Relaxed structures: MnSn2O2Cl2

In a sheet of MnSn2O2Cl2, one Cl atom in 10 was replaced by S or Te. All runs used one cell of 35 atoms, in which the atoms and the in-plane lattice relaxed.

A sheet of MnSn2O2Cl2, spin-polarized, relaxed in r2SCAN:
35
Lattice="8.4327 -6.8185 0 3.1427 10.3792 0 0 0 16.6601" pbc="T T F"
Cl 8.191 -5.011 6.555
Cl 7.133 -1.571 6.555
Cl 6.075 1.869 6.555
Cl 5.017 5.308 6.555
Cl 3.959 8.748 6.555
Sn 4.17 -2.482 6.864
Sn 3.112 0.957 6.864
Sn 9.429 1.018 6.864
Sn 2.054 4.397 6.864
Sn 8.371 4.457 6.864
O 5.385 -3.991 7.961
O 4.327 -0.552 7.961
O 3.269 2.888 7.961
O 9.586 2.949 7.961
O 2.211 6.328 7.961
Mn 7.375 -3.379 8.33
Mn 0 0 8.33
Mn 6.317 0.061 8.33
Mn 5.259 3.5 8.33
Mn 4.201 6.94 8.33
O 9.365 -2.767 8.699
O 1.99 0.612 8.699
O 8.306 0.673 8.699
O 7.248 4.112 8.699
O 6.19 7.552 8.699
Sn 3.205 -0.897 9.796
Sn 9.521 -0.836 9.796
Sn 2.147 2.543 9.796
Sn 8.463 2.603 9.796
Sn 7.405 6.043 9.796
Cl 7.617 -5.187 10.105
Cl 6.559 -1.747 10.105
Cl 5.501 1.692 10.105
Cl 4.443 5.132 10.105
Cl 3.385 8.571 10.105

A sheet of MnSn2O2Cl2, spin-polarized, relaxed in PBEsol:
35
Lattice="8.2862 -6.8513 0 3.0031 10.3239 0 0 0 16.6601" pbc="T T F"
Cl 8.097 -5.029 6.563
Cl 7.041 -1.594 6.563
Cl 5.984 1.841 6.563
Cl 4.927 5.276 6.563
Cl 3.871 8.711 6.563
Sn 4.063 -2.51 6.846
Sn 3.006 0.925 6.846
Sn 9.179 0.944 6.846
Sn 1.95 4.36 6.846
Sn 8.123 4.379 6.846
O 5.305 -4.008 7.941
O 4.248 -0.573 7.941
O 3.192 2.862 7.941
O 9.365 2.881 7.941
O 2.135 6.297 7.941
Mn 7.23 -3.416 8.33
Mn 0 0 8.33
Mn 6.173 0.019 8.33
Mn 5.116 3.454 8.33
Mn 4.06 6.889 8.33
O 9.154 -2.824 8.719
O 1.925 0.592 8.719
O 8.098 0.611 8.719
O 7.041 4.046 8.719
O 5.985 7.481 8.719
Sn 3.166 -0.906 9.814
Sn 9.339 -0.887 9.814
Sn 2.11 2.529 9.814
Sn 8.283 2.548 9.814
Sn 7.226 5.983 9.814
Cl 7.419 -5.238 10.097
Cl 6.362 -1.803 10.097
Cl 5.305 1.632 10.097
Cl 4.249 5.067 10.097
Cl 3.192 8.502 10.097

A sheet of MnSn2O2Cl2, spin-polarized, relaxed in r2SCAN+rVV10:
35
Lattice="8.3759 -6.777 0 3.1191 10.3128 0 0 0 16.6601" pbc="T T F"
Cl 8.151 -4.976 6.552
Cl 7.099 -1.558 6.552
Cl 6.048 1.86 6.552
Cl 4.996 5.278 6.552
Cl 3.945 8.696 6.552
Sn 4.134 -2.47 6.858
Sn 3.082 0.948 6.858
Sn 9.356 1.007 6.858
Sn 2.031 4.366 6.858
Sn 8.304 4.425 6.858
O 5.349 -3.967 7.958
O 4.297 -0.549 7.958
O 3.246 2.869 7.958
O 9.519 2.928 7.958
O 2.195 6.287 7.958
Mn 7.325 -3.359 8.33
Mn 0 0 8.33
Mn 6.273 0.059 8.33
Mn 5.222 3.477 8.33
Mn 4.17 6.895 8.33
O 9.3 -2.751 8.702
O 1.976 0.608 8.702
O 8.249 0.667 8.702
O 7.198 4.085 8.702
O 6.146 7.503 8.702
Sn 3.191 -0.889 9.802
Sn 9.464 -0.83 9.802
Sn 2.139 2.529 9.802
Sn 8.413 2.588 9.802
Sn 7.361 6.006 9.802
Cl 7.55 -5.16 10.108
Cl 6.499 -1.742 10.108
Cl 5.447 1.676 10.108
Cl 4.396 5.094 10.108
Cl 3.344 8.511 10.108

S substituting for Cl in a sheet of MnSn2O2Cl2, 1 in 10, spin-polarized, not the ground state, relaxed in r2SCAN:
35
Lattice="8.3531 -6.831 0 3.0699 10.3447 0 0 0 16.6601" pbc="T T F"
Cl 6.011 1.849 6.391
Cl 8.15 -5.03 6.603
Cl 7.021 -1.579 6.6
Cl 4.92 5.252 6.6
Cl 3.915 8.741 6.603
Sn 3.034 0.933 6.84
Sn 9.313 1.021 6.85
Sn 8.277 4.39 6.85
Sn 4.154 -2.532 6.864
Sn 2.013 4.428 6.864
O 4.328 -0.564 7.911
O 3.263 2.899 7.911
O 5.363 -4.04 7.977
O 9.415 2.896 7.98
O 2.166 6.356 7.977
Mn 6.2 0.096 8.28
Mn 5.182 3.405 8.28
Mn 7.325 -3.418 8.39
Mn 11.39 3.504 8.434
Mn 4.138 6.944 8.39
O 8.118 0.592 8.634
O 7.047 4.073 8.634
O 9.3 -2.775 8.72
O 2 0.615 8.713
O 6.133 7.522 8.72
Sn 3.261 -0.853 9.815
Sn 9.392 -0.853 9.798
Sn 2.218 2.538 9.815
Sn 8.095 2.49 9.837
Sn 7.289 5.984 9.798
S 5.441 1.674 9.917
Cl 6.459 -1.787 10.105
Cl 4.338 5.108 10.105
Cl 7.586 -5.186 10.171
Cl 3.36 8.553 10.171

S substituting for Cl in a sheet of MnSn2O2Cl2, 1 in 10, spin-polarized, not the ground state, relaxed in PBEsol:
35
Lattice="8.214 -6.8379 0 2.9509 10.2722 0 0 0 16.6601" pbc="T T F"
Cl 5.939 1.827 6.391
Cl 8.054 -5.029 6.617
Cl 6.92 -1.583 6.61
Cl 4.834 5.199 6.61
Cl 3.835 8.686 6.617
Sn 4.049 -2.558 6.845
Sn 2.906 0.894 6.814
Sn 9.11 0.964 6.833
Sn 8.077 4.322 6.833
Sn 1.912 4.391 6.845
O 4.242 -0.587 7.874
O 3.179 2.87 7.874
O 5.3 -4.04 7.967
O 9.234 2.84 7.982
O 2.113 6.32 7.967
Mn 6.06 0.076 8.259
Mn 5.055 3.343 8.259
Mn 7.196 -3.433 8.405
Mn 4.022 6.883 8.405
Mn 11.135 3.425 8.473
O 7.931 0.552 8.646
O 6.87 4.001 8.646
O 9.104 -2.806 8.737
O 1.928 0.593 8.73
O 5.953 7.438 8.737
Sn 9.226 -0.886 9.818
Sn 3.252 -0.838 9.831
Sn 7.941 2.443 9.843
Sn 2.219 2.52 9.831
Sn 7.133 5.918 9.818
S 5.235 1.61 9.886
Cl 6.277 -1.819 10.099
Cl 4.169 5.032 10.099
Cl 7.382 -5.212 10.174
Cl 3.177 8.46 10.174

S substituting for Cl in a sheet of MnSn2O2Cl2, 1 in 10, spin-polarized, not the ground state, relaxed in r2SCAN+rVV10:
35
Lattice="8.299 -6.7909 0 3.0477 10.2811 0 0 0 16.6601" pbc="T T F"
Cl 5.981 1.84 6.392
Cl 8.111 -4.996 6.599
Cl 6.988 -1.564 6.602
Cl 4.901 5.221 6.602
Cl 3.901 8.69 6.599
Sn 3.004 0.924 6.834
Sn 9.247 1.012 6.841
Sn 8.217 4.36 6.841
Sn 4.119 -2.519 6.859
Sn 1.991 4.399 6.859
O 4.298 -0.562 7.909
O 3.239 2.88 7.909
O 5.33 -4.022 7.973
O 9.357 2.878 7.978
O 2.148 6.322 7.973
Mn 6.157 0.1 8.282
Mn 5.149 3.378 8.282
Mn 7.278 -3.398 8.389
Mn 11.316 3.481 8.437
Mn 4.11 6.901 8.389
O 8.064 0.592 8.636
O 7.003 4.043 8.636
O 9.239 -2.758 8.721
O 1.984 0.61 8.716
O 6.091 7.473 8.721
Sn 3.249 -0.844 9.822
Sn 9.337 -0.845 9.803
Sn 2.213 2.524 9.822
Sn 8.06 2.479 9.839
Sn 7.248 5.946 9.803
S 5.387 1.657 9.927
Cl 6.4 -1.781 10.105
Cl 4.293 5.07 10.105
Cl 7.517 -5.16 10.173
Cl 3.317 8.493 10.173

Te substituting for Cl in a sheet of MnSn2O2Cl2, 1 in 10, spin-polarized, not the ground state, relaxed in r2SCAN:
35
Lattice="8.3882 -6.8885 0 3.0666 10.412 0 0 0 16.6601" pbc="T T F"
Cl 6.003 1.847 6.512
Cl 8.192 -5.073 6.551
Cl 7.058 -1.577 6.6
Cl 4.951 5.271 6.6
Cl 3.925 8.8 6.551
Sn 9.316 0.994 6.821
Sn 8.264 4.414 6.821
Sn 4.165 -2.532 6.856
Sn 3.096 0.952 6.879
Sn 2.021 4.435 6.856
O 5.375 -4.087 7.926
O 9.459 2.91 7.909
O 2.149 6.401 7.926
O 4.359 -0.57 7.95
O 3.285 2.922 7.95
Mn 7.358 -3.469 8.332
Mn 0.002 0.001 8.347
Mn 6.248 0.039 8.346
Mn 5.19 3.479 8.346
Mn 4.136 7.005 8.332
O 8.152 0.618 8.647
O 7.09 4.071 8.647
O 9.319 -2.79 8.671
O 2.013 0.619 8.729
O 6.14 7.545 8.671
Sn 3.255 -0.868 9.837
Sn 9.441 -0.884 9.765
Sn 2.205 2.548 9.837
Sn 8.323 2.56 9.789
Sn 7.312 6.038 9.765
Cl 7.542 -5.279 10.089
Cl 6.483 -1.893 10.087
Cl 4.298 5.21 10.087
Cl 3.271 8.605 10.089
Te 5.335 1.641 10.43

Te substituting for Cl in a sheet of MnSn2O2Cl2, 1 in 10, spin-polarized, not the ground state, relaxed in PBEsol:
35
Lattice="8.2523 -6.8892 0 2.9538 10.3362 0 0 0 16.6601" pbc="T T F"
Cl 5.925 1.823 6.521
Cl 8.097 -5.065 6.569
Cl 6.951 -1.582 6.595
Cl 4.86 5.215 6.595
Cl 3.851 8.74 6.569
Sn 4.069 -2.546 6.835
Sn 9.114 0.934 6.805
Sn 8.063 4.35 6.805
Sn 1.935 4.393 6.835
Sn 2.994 0.921 6.867
O 5.32 -4.067 7.916
O 4.278 -0.599 7.936
O 3.202 2.9 7.936
O 9.277 2.854 7.897
O 2.114 6.354 7.916
Mn 7.223 -3.466 8.334
Mn 6.118 0.015 8.341
Mn 5.069 3.426 8.341
Mn 4.026 6.926 8.334
Mn 11.2 3.445 8.36
O 9.109 -2.814 8.68
O 1.934 0.595 8.745
O 7.988 0.559 8.659
O 6.921 4.027 8.659
O 5.953 7.447 8.68
Sn 9.283 -0.914 9.785
Sn 8.16 2.51 9.807
Sn 7.164 5.973 9.785
Sn 3.206 -0.881 9.854
Sn 2.157 2.53 9.854
Cl 7.363 -5.29 10.081
Cl 6.316 -1.911 10.084
Cl 4.15 5.13 10.084
Cl 3.117 8.514 10.081
Te 5.202 1.6 10.407

Te substituting for Cl in a sheet of MnSn2O2Cl2, 1 in 10, spin-polarized, not the ground state, relaxed in r2SCAN+rVV10:
35
Lattice="8.3362 -6.8368 0 3.0526 10.34 0 0 0 16.6601" pbc="T T F"
Cl 8.151 -5.03 6.546
Cl 5.979 1.839 6.508
Cl 3.915 8.741 6.546
Cl 7.021 -1.559 6.599
Cl 4.931 5.236 6.599
Sn 9.257 0.989 6.813
Sn 8.213 4.385 6.813
Sn 4.136 -2.511 6.851
Sn 3.07 0.944 6.876
Sn 2.01 4.401 6.851
O 5.343 -4.057 7.924
O 9.409 2.894 7.906
O 2.139 6.358 7.924
O 4.333 -0.56 7.953
O 3.269 2.899 7.953
Mn 7.313 -3.442 8.33
Mn 0.002 0.001 8.345
Mn 6.21 0.048 8.349
Mn 5.164 3.451 8.349
Mn 4.115 6.957 8.33
O 8.106 0.619 8.647
O 7.052 4.044 8.647
O 9.263 -2.769 8.672
O 1.995 0.614 8.731
O 6.105 7.496 8.672
Sn 3.236 -0.864 9.845
Sn 9.391 -0.871 9.77
Sn 2.191 2.533 9.845
Sn 8.285 2.549 9.794
Sn 7.278 5.998 9.77
Cl 7.484 -5.241 10.092
Cl 6.432 -1.881 10.087
Cl 4.262 5.171 10.087
Cl 3.244 8.541 10.092
Te 5.305 1.632 10.436
